Relaxed structures from a DFT study of B on O's site in HfO2 (Pca21)

They can include metastable forms and reference structures, such as a clean host or a free molecule. Learned potentials proposed many of the starting structures, and made any amorphous part.

A periodic cell (BHf32O63, charge +5), relaxed in r2SCAN:
96
Lattice="10.4923 0 0 5.2462 -10.0601 0 5.2462 0 -10.1175" pbc="T T T"
Hf 10.659 -8.884 -10.089
Hf 15.909 -8.899 -10.089
Hf 10.644 -3.802 -10.051
Hf 8.025 -1.084 -10.05
Hf 13.2 -6.203 -9.971
O 19.757 -9.858 -8.861
O 17.12 -5.213 -8.924
O 9.223 -4.816 -8.87
O 11.886 -0.156 -8.87
O 14.502 -9.825 -8.834
O 14.503 -4.807 -8.836
O 6.653 -0.156 -8.825
O 11.862 -5.201 -8.554
O 16.496 -7.853 -8.356
O 11.239 -2.773 -8.36
O 13.846 -2.137 -8.358
O 11.2 -7.855 -8.309
O 8.57 -7.201 -8.342
O 5.94 -2.869 -8.301
O 8.616 -2.163 -8.347
O 13.831 -7.171 -8.22
Hf 10.184 -6.206 -7.697
Hf 18.173 -8.894 -7.582
Hf 12.946 -8.847 -7.58
Hf 15.615 -6.163 -7.629
Hf 7.694 -3.834 -7.604
Hf 13.022 -3.728 -7.577
Hf 5.095 -1.176 -7.625
Hf 10.313 -1.134 -7.595
O 9.088 -9.886 -6.33
O 14.304 -9.796 -6.297
O 6.492 -5.204 -6.31
O 9.154 -4.86 -6.306
O 14.359 -4.814 -6.323
O 6.479 -0.19 -6.326
O 11.721 -0.183 -6.332
O 7.274 -7.881 -5.756
O 15.142 -7.236 -5.825
O 12.321 -2.936 -5.808
O 7.188 -2.826 -5.819
O 4.512 -2.179 -5.838
O 9.771 -2.091 -5.836
O 12.304 -7.697 -5.747
O 9.982 -7.157 -5.736
O 11.691 -5.45 -5.165
Hf 10.575 -9.133 -5.088
B 11.248 -6.826 -5.069
Hf 5.478 -3.787 -5.052
Hf 13.258 -1.237 -5.087
Hf 8.062 -1.142 -5.073
Hf 15.974 -8.921 -5.027
Hf 8.024 -6.169 -4.975
Hf 13.684 -6.202 -4.981
Hf 10.507 -3.657 -4.879
O 9.292 -9.887 -3.77
O 14.563 -9.909 -3.782
O 11.926 -0.225 -3.787
O 6.669 -0.043 -3.792
O 11.194 -7.428 -3.711
O 6.724 -5.185 -3.713
O 9.374 -4.924 -3.701
O 14.615 -4.846 -3.741
O 8.757 -2.316 -3.413
O 3.409 -2.158 -3.36
O 6.061 -2.757 -3.313
O 5.972 -7.89 -3.246
O 8.576 -7.252 -3.212
O 13.9 -7.209 -3.226
O 11.355 -2.921 -3.193
Hf 7.675 -8.899 -2.49
Hf 13.043 -8.894 -2.508
Hf 7.723 -3.817 -2.472
Hf 5.097 -1.166 -2.514
Hf 10.364 -1.187 -2.511
Hf 5.151 -6.218 -2.413
Hf 10.184 -6.267 -2.29
Hf 13.16 -3.582 -2.202
O 11.715 -5.104 -1.468
O 14.325 -9.88 -1.286
O 6.473 -0.165 -1.271
O 9.11 -9.881 -1.241
O 3.845 -4.914 -1.219
O 9.012 -4.873 -1.188
O 1.21 -0.193 -1.24
O 6.428 -5.203 -1.096
O 12.222 -7.762 -0.961
O 4.345 -2.347 -0.935
O 7.088 -2.792 -0.759
O 9.721 -2.202 -0.785
O 7.119 -7.862 -0.711
O 4.462 -7.257 -0.698
O 9.681 -7.209 -0.591
O 1.852 -2.778 -0.581
Hf 13.227 -6.212 -0.054
Hf 10.614 -3.845 -0.002
Hf 8.022 -1.146 -0.009

A periodic cell (BHf32O63, charge +4, atomic moments summing to 0.7 μB), relaxed in r2SCAN:
96
Lattice="10.4923 0 0 5.2462 -10.0601 0 5.2462 0 -10.1175" pbc="T T T"
Hf 10.665 -8.89 -10.101
Hf 15.921 -8.884 -10.1
Hf 10.68 -3.814 -10.092
Hf 8.031 -1.094 -10.064
Hf 13.258 -6.198 -10.036
O 14.498 -9.823 -8.854
O 17.105 -5.22 -8.925
O 9.207 -4.759 -8.895
O 11.894 -0.155 -8.866
O 19.771 -9.853 -8.849
O 14.51 -4.803 -8.837
O 6.656 -0.158 -8.832
O 11.871 -5.171 -8.686
O 11.228 -2.771 -8.376
O 11.2 -7.861 -8.321
O 16.442 -7.875 -8.301
O 8.524 -7.181 -8.311
O 13.824 -7.167 -8.264
O 5.925 -2.851 -8.308
O 8.595 -2.132 -8.324
O 13.834 -2.12 -8.326
Hf 10.2 -6.176 -7.781
Hf 18.178 -8.886 -7.578
Hf 12.941 -8.846 -7.613
Hf 15.587 -6.174 -7.608
Hf 7.677 -3.819 -7.623
Hf 13.003 -3.733 -7.601
Hf 5.097 -1.147 -7.594
Hf 10.321 -1.123 -7.616
O 9.087 -9.859 -6.301
O 14.304 -9.77 -6.313
O 6.467 -5.187 -6.323
O 9.143 -4.837 -6.325
O 14.29 -4.84 -6.307
O 11.718 -0.194 -6.328
O 6.472 -0.101 -6.311
O 9.774 -2.071 -5.856
O 7.24 -7.879 -5.754
O 12.278 -7.605 -5.757
O 15.108 -7.227 -5.776
O 12.292 -2.98 -5.804
O 7.162 -2.806 -5.827
O 4.502 -2.185 -5.835
O 9.957 -7.141 -5.706
B 11.267 -6.558 -5.637
Hf 13.259 -1.233 -5.097
Hf 8.06 -1.125 -5.098
Hf 10.606 -9.041 -4.971
Hf 15.963 -8.925 -5.028
Hf 8.016 -6.158 -5.024
Hf 5.464 -3.791 -5.048
Hf 13.657 -6.198 -4.889
Hf 10.459 -3.616 -4.829
O 11.632 -5.521 -4.729
O 9.263 -9.923 -3.78
O 14.524 -9.898 -3.786
O 6.664 -0.199 -3.8
O 11.907 -0.239 -3.791
O 6.701 -5.215 -3.748
O 9.293 -4.914 -3.717
O 14.612 -4.836 -3.719
O 8.793 -2.349 -3.465
O 3.404 -2.179 -3.367
O 8.585 -7.267 -3.275
O 6.046 -2.816 -3.287
O 5.962 -7.918 -3.224
O 11.205 -7.908 -3.246
O 13.884 -7.203 -3.15
O 11.348 -2.926 -3.156
Hf 7.693 -8.91 -2.508
Hf 12.941 -8.9 -2.506
Hf 7.732 -3.853 -2.497
Hf 5.099 -1.18 -2.526
Hf 10.339 -1.165 -2.502
Hf 10.248 -6.303 -2.438
Hf 5.169 -6.233 -2.405
Hf 13.166 -3.607 -2.209
O 11.762 -5.165 -1.483
O 9.114 -9.889 -1.253
O 14.342 -9.879 -1.275
O 6.464 -0.194 -1.264
O 6.486 -5.2 -1.166
O 3.889 -4.906 -1.226
O 9.065 -4.868 -1.217
O 1.228 -0.209 -1.247
O 4.354 -2.339 -0.925
O 12.38 -7.876 -0.75
O 7.12 -2.797 -0.764
O 9.735 -2.2 -0.778
O 7.164 -7.877 -0.721
O 9.758 -7.189 -0.666
O 4.551 -7.192 -0.623
O 1.872 -2.815 -0.569
Hf 13.241 -6.205 -0.044
Hf 10.619 -3.87 -0.025
Hf 8.034 -1.138 -0.003

A periodic cell (BHf32O63, charge +5), relaxed in r2SCAN:
96
Lattice="10.4923 0 0 5.2462 -10.0601 0 5.2462 0 -10.1175" pbc="T T T"
Hf 18.503 -6.256 -10.112
Hf 10.661 -3.913 -10.114
Hf 13.315 -1.287 -10.078
O 11.829 -5.314 -8.865
O 17.139 -5.274 -8.85
O 9.243 -4.873 -8.852
O 14.501 -4.809 -8.875
O 14.497 -9.889 -8.821
O 12.026 -0.155 -8.832
O 4.86 -0.1 -8.841
O 13.801 -7.111 -8.356
O 6 -2.933 -8.437
O 11.213 -2.877 -8.35
O 8.581 -2.194 -8.392
O 16.392 -7.874 -8.323
O 8.609 -7.321 -8.344
O 11.145 -8.091 -8.229
O 13.857 -2.193 -8.241
B 10.555 -9.328 -7.698
Hf 10.258 -6.188 -7.582
Hf 15.556 -6.141 -7.617
Hf 7.705 -3.882 -7.644
Hf 12.897 -3.931 -7.62
Hf 10.328 -1.24 -7.557
Hf 18.003 -8.8 -7.462
Hf 13.313 -8.661 -7.262
Hf 5.112 -1.641 -7.31
O 6.432 0.001 -7.017
O 9.452 -9.454 -6.727
O 9.048 -4.85 -6.354
O 11.704 -5.298 -6.349
O 6.45 -5.174 -6.307
O 14.339 -4.875 -6.316
O 14.348 -10.016 -6.19
O 11.715 -0.219 -6.22
O 14.826 -7.437 -5.999
O 6.876 -2.613 -6.018
O 12.332 -2.958 -5.878
O 9.704 -2.317 -5.855
O 12.33 -7.908 -5.658
O 17.543 -7.845 -5.728
O 9.775 -7.095 -5.715
O 4.337 -2.174 -5.555
Hf 10.648 -3.956 -5.094
Hf 8.021 -6.174 -5.035
Hf 13.258 -6.186 -5.025
Hf 5.4 -3.902 -4.987
Hf 15.881 -8.928 -4.936
Hf 10.567 -8.766 -4.924
Hf 8.114 -1.33 -4.932
Hf 12.984 -1.489 -4.706
O 6.627 -0.182 -3.989
O 9.179 -9.954 -3.934
O 6.625 -5.218 -3.788
O 11.854 -5.243 -3.791
O 14.492 -4.859 -3.79
O 9.25 -4.846 -3.791
O 14.517 -9.944 -3.689
O 11.849 -0.145 -3.641
O 11.399 -2.69 -3.495
O 8.591 -7.247 -3.291
O 13.832 -7.243 -3.296
O 6.063 -2.822 -3.318
O 5.936 -7.893 -3.188
O 8.687 -2.262 -3.244
O 11.162 -7.957 -3.145
O 3.377 -2.236 -3.047
Hf 5.127 -1.155 -2.619
Hf 7.743 -8.879 -2.494
Hf 12.954 -8.926 -2.521
Hf 5.062 -6.201 -2.518
Hf 10.297 -6.229 -2.508
Hf 12.944 -3.955 -2.471
Hf 7.703 -3.905 -2.49
Hf 10.362 -1.204 -2.425
O 9.171 -9.883 -1.32
O 11.713 -5.273 -1.276
O 6.465 -5.229 -1.278
O 3.837 -4.864 -1.251
O 9.101 -4.884 -1.284
O 6.517 -0.262 -1.327
O 14.358 -9.881 -1.168
O 1.302 -0.249 -1.091
O 12.396 -2.9 -0.762
O 9.773 -2.252 -0.758
O 4.62 -2.194 -0.756
O 7.16 -7.886 -0.722
O 12.415 -7.934 -0.732
O 4.512 -7.179 -0.75
O 9.772 -7.24 -0.722
O 7.194 -2.91 -0.685
Hf 5.43 -8.821 -0.178
Hf 2.978 -1.303 -0.094
Hf 10.692 -8.919 -0.028
Hf 8.051 -6.203 -0.022
Hf 10.665 -3.918 -0.045

A periodic cell (BHf32O63, charge +1), relaxed in r2SCAN:
96
Lattice="10.4923 0 0 5.2462 -10.0601 0 5.2462 0 -10.1175" pbc="T T T"
Hf 15.926 -8.878 -10.096
Hf 15.909 -3.842 -10.105
Hf 8.074 -1.16 -10.108
O 17.128 -5.189 -8.85
O 9.267 -4.828 -8.856
O 14.5 -4.825 -8.852
O 12.023 -0.127 -8.851
O 11.838 -9.908 -8.806
O 14.577 -9.896 -8.825
O 11.863 -5.262 -8.849
O 9.525 -9.578 -8.673
O 16.424 -7.871 -8.283
O 8.544 -7.154 -8.27
O 13.729 -7.203 -8.29
O 5.975 -2.797 -8.312
O 11.22 -2.842 -8.348
O 8.551 -2.141 -8.288
O 13.839 -2.109 -8.32
B 10.75 -8.784 -8.198
Hf 10.287 -6.231 -7.584
Hf 15.546 -6.187 -7.581
Hf 12.942 -3.853 -7.6
Hf 7.697 -3.85 -7.578
Hf 10.343 -1.192 -7.557
Hf 18.17 -8.84 -7.52
Hf 5.089 -1.176 -7.483
Hf 13.046 -8.881 -7.415
O 9.109 -4.87 -6.357
O 9.033 -9.924 -6.276
O 14.37 -9.904 -6.262
O 6.451 -5.244 -6.338
O 11.716 -5.248 -6.337
O 14.325 -4.838 -6.33
O 11.685 -0.181 -6.316
O 6.578 -0.38 -6.235
O 9.774 -7.193 -5.761
O 15.008 -7.227 -5.805
O 12.405 -2.869 -5.812
O 4.54 -2.196 -5.763
O 9.791 -2.212 -5.788
O 7.148 -7.894 -5.721
O 12.447 -7.92 -5.693
O 7.201 -2.948 -5.727
Hf 10.679 -8.926 -5.159
Hf 8.05 -6.201 -5.054
Hf 5.426 -3.877 -5.052
Hf 10.672 -3.892 -5.065
Hf 15.898 -8.896 -5.015
Hf 13.287 -6.182 -5.038
Hf 8.056 -1.233 -5.005
Hf 13.261 -1.198 -5.029
O 9.294 -9.87 -3.801
O 14.529 -9.898 -3.755
O 6.642 -5.245 -3.8
O 11.901 -5.213 -3.791
O 9.275 -4.847 -3.807
O 14.514 -4.838 -3.805
O 6.656 -0.198 -3.77
O 11.907 -0.186 -3.801
O 11.185 -7.889 -3.265
O 13.823 -7.206 -3.26
O 11.202 -2.85 -3.275
O 5.924 -7.92 -3.185
O 8.566 -7.189 -3.242
O 5.945 -2.867 -3.246
O 3.326 -2.166 -3.234
O 8.58 -2.2 -3.199
Hf 7.744 -8.901 -2.563
Hf 12.905 -8.878 -2.536
Hf 5.058 -6.184 -2.55
Hf 10.319 -6.224 -2.524
Hf 7.686 -3.89 -2.539
Hf 12.931 -3.84 -2.518
Hf 5.084 -1.158 -2.541
Hf 10.325 -1.203 -2.515
O 9.09 -9.848 -1.251
O 6.44 -5.208 -1.27
O 11.689 -5.204 -1.263
O 3.818 -4.806 -1.272
O 9.066 -4.834 -1.266
O 1.269 -0.257 -1.285
O 14.286 -9.888 -1.226
O 6.437 -0.195 -1.247
O 7.16 -7.851 -0.782
O 4.49 -7.125 -0.764
O 12.396 -7.862 -0.728
O 9.783 -7.193 -0.692
O 7.137 -2.864 -0.734
O 1.913 -2.849 -0.703
O 4.51 -2.154 -0.703
O 9.783 -2.162 -0.699
Hf 5.41 -8.814 -0.297
Hf 8.026 -6.198 -0.012
Hf 13.251 -6.167 -0.003
Hf 5.384 -3.872 -0.008
Hf 7.999 -1.24 -0.027

A periodic cell (BHf64O127, charge -3), relaxed in r2SCAN:
192
Lattice="0 10.0601 10.1175 0 10.0601 -10.1175 -10.4923 10.0601 0" pbc="T T T"
O -1.262 10.247 -8.903
O -3.851 14.899 -8.864
O -6.461 15.274 -8.87
O -9.124 19.75 -8.873
O -1.969 12.948 -8.29
O -7.153 17.92 -8.307
Hf -0.174 8.905 -7.629
Hf -2.786 11.236 -7.617
Hf -5.419 13.915 -7.606
Hf -8.052 16.263 -7.587
O -1.401 10.254 -6.355
O -4.044 14.895 -6.334
O -6.663 15.263 -6.346
O -9.263 19.879 -6.312
O -0.705 7.888 -5.781
O -3.312 12.233 -5.775
O -5.946 12.905 -5.82
O -8.561 17.248 -5.773
O -3.342 17.27 -5.787
O -5.953 17.912 -5.779
O -0.694 12.962 -5.723
O -8.495 22.217 -5.63
Hf -2.433 8.897 -5.069
Hf -5.061 11.252 -5.06
Hf -7.698 13.911 -5.074
Hf -10.311 16.272 -5.053
Hf -10.301 21.312 -5.094
Hf -2.45 13.929 -5.05
Hf -5.075 16.24 -5.049
Hf -7.68 18.932 -5.041
O -1.193 5.203 -3.799
O -3.822 9.872 -3.803
O -6.434 10.22 -3.828
O -1.2 10.251 -3.822
O -9.056 14.898 -3.798
O -3.824 14.914 -3.795
O -6.456 15.235 -3.826
O -1.196 15.27 -3.782
O -9.079 19.922 -3.796
O -3.82 19.934 -3.794
O -6.454 20.302 -3.772
O -9.071 24.954 -3.786
O -1.923 7.885 -3.259
O -7.143 12.871 -3.332
O -9.796 17.274 -3.266
O -4.548 17.263 -3.252
O -1.924 17.916 -3.273
O -4.55 12.236 -3.245
O -1.931 12.925 -3.235
O -7.168 17.927 -3.234
O -9.81 22.279 -3.229
O -7.177 22.998 -3.203
Hf -8.059 11.214 -2.597
Hf -0.158 3.818 -2.526
Hf -2.789 6.197 -2.529
Hf -5.419 8.886 -2.532
Hf -0.173 8.891 -2.548
Hf -2.811 11.243 -2.537
Hf -5.503 13.903 -2.452
Hf -0.175 13.91 -2.529
Hf -8.042 16.222 -2.476
Hf -2.809 16.251 -2.52
Hf -5.431 18.929 -2.509
Hf -8.057 21.296 -2.545
O -1.449 5.207 -1.269
O -4.055 9.875 -1.271
O -6.675 10.245 -1.297
O -1.433 10.256 -1.282
O -4.028 14.855 -1.253
O -9.37 14.953 -1.268
O -1.422 15.269 -1.266
O -6.568 15.395 -1.325
O -9.303 19.946 -1.282
O -4.076 19.936 -1.267
O -1.49 20.202 -1.333
O -6.689 20.317 -1.266
O -9.294 24.951 -1.265
O -8.702 12.297 -1.032
O -0.849 2.762 -0.885
O -3.335 7.207 -0.728
O -5.954 7.872 -0.742
O -0.722 7.906 -0.734
O -3.345 12.23 -0.731
O -6.052 12.879 -0.697
O -0.716 12.916 -0.721
O -3.359 17.242 -0.731
O -8.593 17.305 -0.737
O -0.716 17.918 -0.722
O -5.946 17.98 -0.678
O -8.583 22.295 -0.724
O -3.369 22.288 -0.718
O -5.96 22.983 -0.716
O -8.57 27.288 -0.701
Hf -2.446 3.841 -0.001
Hf -5.08 6.199 -0.002
Hf -7.703 8.879 -0.019
Hf -2.463 8.893 -0.009
Hf -10.281 11.251 -0.036
Hf -5.099 11.254 0.003
Hf -2.46 13.912 -0.003
Hf -5.137 16.21 -0.007
Hf -10.329 16.287 0.007
Hf -2.48 18.931 -0.015
Hf -7.704 18.955 -0.003
Hf -10.325 21.297 -0.012
Hf -5.093 21.293 -0.007
Hf -7.703 23.977 -0.01
Hf -10.324 26.316 0.008
Hf -8.025 13.559 0.423
O -1.239 5.25 1.248
O -6.459 10.206 1.24
O -1.217 10.256 1.243
O -9.082 19.954 1.239
O -3.837 9.86 1.26
O -3.827 14.91 1.266
O -9.073 15.105 1.281
O -6.466 15.234 1.299
O -1.218 15.273 1.254
O -3.855 19.92 1.253
O -6.461 20.318 1.261
O -9.078 24.945 1.26
B -9.545 12.41 1.591
O -4.543 7.198 1.798
O -1.931 7.897 1.807
O -4.468 12.245 1.777
O -1.903 12.915 1.796
O -9.782 17.333 1.822
O -4.553 17.256 1.83
O -1.922 17.945 1.798
O -7.161 17.973 1.81
O -9.789 22.295 1.794
O -4.554 22.281 1.806
O -7.165 22.978 1.788
O -9.82 27.269 1.845
O -6.932 12.793 1.987
Hf -0.162 3.885 2.538
Hf -2.802 6.203 2.523
Hf -5.42 8.882 2.538
Hf -0.183 8.902 2.523
Hf -2.797 11.232 2.516
Hf -5.37 13.93 2.546
Hf -0.173 13.922 2.519
Hf -2.795 16.276 2.529
Hf -5.407 18.955 2.522
Hf -8.037 21.295 2.511
Hf -8.093 11.175 2.553
Hf -8.008 16.301 2.554
O -1.447 5.285 3.838
O -4.011 9.861 3.785
O -6.583 10.213 3.837
O -1.414 10.25 3.779
O -9.253 14.915 3.819
O -4.001 14.922 3.808
O -6.63 15.292 3.812
O -1.405 15.288 3.782
O -9.271 19.927 3.756
O -4.029 19.941 3.785
O -6.655 20.31 3.777
O -9.288 24.953 3.794
O -0.696 7.901 4.343
O -3.327 12.233 4.318
O -0.715 12.911 4.292
O -3.326 17.278 4.339
O -5.945 17.945 4.331
O -8.572 22.289 4.292
O -5.887 12.962 4.439
O -8.573 17.272 4.364
Hf -2.44 13.916 5.043
Hf -7.685 18.95 5.045
Hf -10.329 21.286 5.013
Hf -2.451 8.881 5.054
Hf -5.067 11.221 5.064
Hf -7.677 13.907 5.068
Hf -10.322 16.262 5.066
Hf -5.065 16.265 5.065
O -1.2 10.236 6.296
O -3.824 14.903 6.322
O -6.449 15.285 6.33
O -9.091 19.913 6.27
O -9.801 22.299 6.734
O -1.938 12.9 6.797
O -4.553 12.221 6.89
O -9.793 17.247 6.885
O -4.544 17.263 6.868
O -7.171 17.944 6.863
Hf -0.19 8.877 7.583
Hf -2.789 11.245 7.595
Hf -5.42 13.91 7.586
Hf -8.046 16.26 7.591
O -4.052 14.903 8.847
O -6.668 15.275 8.847
O -9.249 19.871 8.803

A periodic cell (BHf64O127, charge -1), relaxed in r2SCAN:
192
Lattice="0 10.0601 10.1175 0 10.0601 -10.1175 -10.4923 10.0601 0" pbc="T T T"
O -3.876 14.94 -8.879
O -6.465 15.282 -8.863
O -9.039 19.818 -8.934
O -0.974 10.669 -8.646
O -2.101 13.123 -8.253
O -7.128 17.926 -8.322
B -10.428 21.69 -7.9
Hf -0.086 8.983 -7.551
Hf -5.422 13.933 -7.591
Hf -8.042 16.277 -7.577
Hf -2.744 11.338 -7.53
O -1.442 10.179 -6.278
O -4.041 14.913 -6.329
O -6.652 15.266 -6.329
O -9.128 19.721 -6.247
O -0.691 7.868 -5.771
O -5.946 12.918 -5.778
O -3.321 17.266 -5.769
O -5.933 17.933 -5.787
O -8.534 22.264 -5.767
O -3.298 12.248 -5.718
O -8.516 17.182 -5.716
O -0.689 13.07 -5.545
Hf -10.313 21.319 -5.205
Hf -5.067 11.247 -5.053
Hf -7.692 13.925 -5.057
Hf -10.3 16.273 -5.055
Hf -5.072 16.265 -5.052
Hf -2.445 8.872 -5.033
Hf -2.458 13.959 -5.012
Hf -7.657 18.923 -5.028
O -1.206 5.222 -3.805
O -3.83 9.878 -3.796
O -6.446 10.245 -3.814
O -1.204 10.283 -3.803
O -9.076 14.887 -3.782
O -3.851 14.915 -3.777
O -6.456 15.279 -3.789
O -1.22 15.322 -3.77
O -9.077 19.942 -3.788
O -3.817 19.945 -3.789
O -6.441 20.304 -3.788
O -9.072 24.975 -3.794
O -7.154 12.916 -3.254
O -1.902 7.898 -3.236
O -4.548 12.231 -3.231
O -1.962 12.976 -3.157
O -9.782 17.265 -3.233
O -4.533 17.276 -3.249
O -7.152 17.941 -3.2
O -1.923 17.959 -3.228
O -9.775 22.308 -3.248
O -7.152 22.979 -3.241
Hf -8.012 11.212 -2.573
Hf -0.171 3.868 -2.538
Hf -2.786 6.212 -2.532
Hf -5.394 8.892 -2.545
Hf -0.154 8.925 -2.547
Hf -2.778 11.241 -2.526
Hf -5.427 13.913 -2.511
Hf -0.169 13.902 -2.532
Hf -8.048 16.261 -2.512
Hf -2.79 16.259 -2.529
Hf -5.415 18.952 -2.51
Hf -8.059 21.295 -2.534
O -1.403 5.236 -1.282
O -4.02 9.87 -1.269
O -6.63 10.264 -1.292
O -1.401 10.259 -1.262
O -9.288 14.898 -1.256
O -4.042 14.91 -1.26
O -6.665 15.274 -1.251
O -9.278 19.933 -1.258
O -4.04 19.935 -1.257
O -6.659 20.309 -1.257
O -9.285 24.965 -1.266
O -1.419 15.293 -1.248
O -1.421 20.293 -1.188
O -5.924 7.88 -0.763
O -0.719 2.869 -0.74
O -3.314 7.207 -0.726
O -0.689 7.9 -0.708
O -8.55 12.239 -0.747
O -3.32 12.235 -0.702
O -5.946 12.924 -0.695
O -0.689 12.929 -0.695
O -8.558 17.255 -0.698
O -3.333 17.262 -0.732
O -5.93 17.944 -0.704
O -0.692 17.945 -0.722
O -8.568 22.296 -0.712
O -3.325 22.32 -0.723
O -5.938 22.985 -0.707
O -8.56 27.311 -0.724
Hf -10.256 11.264 -0.142
Hf -2.461 3.898 0.002
Hf -5.075 6.207 0.001
Hf -7.653 8.874 -0.029
Hf -2.43 8.885 0.002
Hf -5.062 11.231 0
Hf -7.707 13.909 0.03
Hf -2.445 13.923 0.004
Hf -5.085 16.246 0.014
Hf -10.326 16.265 0.012
Hf -7.674 18.94 0.012
Hf -2.481 18.886 -0.018
Hf -10.305 21.3 0.009
Hf -5.042 21.311 0.027
Hf -7.697 23.98 0
Hf -10.3 26.333 0.022
O -6.429 10.216 1.236
O -1.234 5.268 1.25
O -3.807 9.89 1.261
O -1.186 10.254 1.273
O -9.098 14.874 1.279
O -3.814 14.933 1.263
O -6.45 15.255 1.277
O -1.204 15.304 1.273
O -9.046 19.94 1.265
O -3.692 20.012 1.259
O -6.402 20.288 1.269
O -9.077 24.961 1.266
O -4.522 7.224 1.794
O -1.914 7.906 1.827
O -4.551 12.234 1.819
O -7.246 12.887 1.835
O -1.918 12.927 1.814
O -9.778 17.267 1.818
O -4.49 17.312 1.772
O -7.141 17.929 1.822
O -1.865 18.049 1.781
O -9.783 22.294 1.825
O -4.559 22.295 1.841
O -7.165 22.977 1.807
O -9.771 27.326 1.843
Hf -2.793 6.204 2.519
Hf -5.405 8.897 2.529
Hf -0.166 8.885 2.54
Hf -8.107 11.148 2.533
Hf -2.784 11.238 2.535
Hf -0.169 13.923 2.532
Hf -8.057 16.249 2.537
Hf -2.76 16.307 2.518
Hf -5.389 18.959 2.548
Hf -8.033 21.3 2.54
Hf -0.235 3.811 2.596
Hf -5.43 13.895 2.551
O -1.429 5.253 3.808
O -4.013 9.87 3.795
O -6.615 10.24 3.796
O -1.408 10.256 3.808
O -9.272 14.891 3.808
O -4.035 14.919 3.768
O -6.661 15.275 3.796
O -1.418 15.277 3.784
O -9.284 19.939 3.783
O -4.044 19.969 3.792
O -6.664 20.304 3.789
O -9.284 24.94 3.796
O -3.329 12.241 4.332
O -0.701 12.918 4.341
O -8.575 17.261 4.332
O -3.325 17.273 4.308
O -5.938 17.945 4.329
O -0.693 7.899 4.358
O -5.933 12.93 4.358
O -8.567 22.289 4.353
Hf -7.693 18.937 5.046
Hf -2.447 8.884 5.07
Hf -5.068 11.224 5.058
Hf -7.7 13.908 5.067
Hf -2.446 13.922 5.051
Hf -10.319 16.249 5.054
Hf -5.068 16.254 5.052
Hf -10.317 21.294 5.065
O -3.824 14.905 6.308
O -6.444 15.278 6.319
O -9.065 19.934 6.284
O -1.195 10.254 6.355
O -4.518 17.274 6.839
O -4.528 12.232 6.877
O -1.912 12.916 6.857
O -9.776 17.271 6.86
O -7.152 17.948 6.857
O -9.782 22.283 6.885
Hf -0.164 8.867 7.589
Hf -2.789 11.244 7.611
Hf -5.416 13.911 7.59
Hf -8.035 16.263 7.589
O -4.035 14.921 8.836
O -6.659 15.273 8.844
O -9.229 19.907 8.78
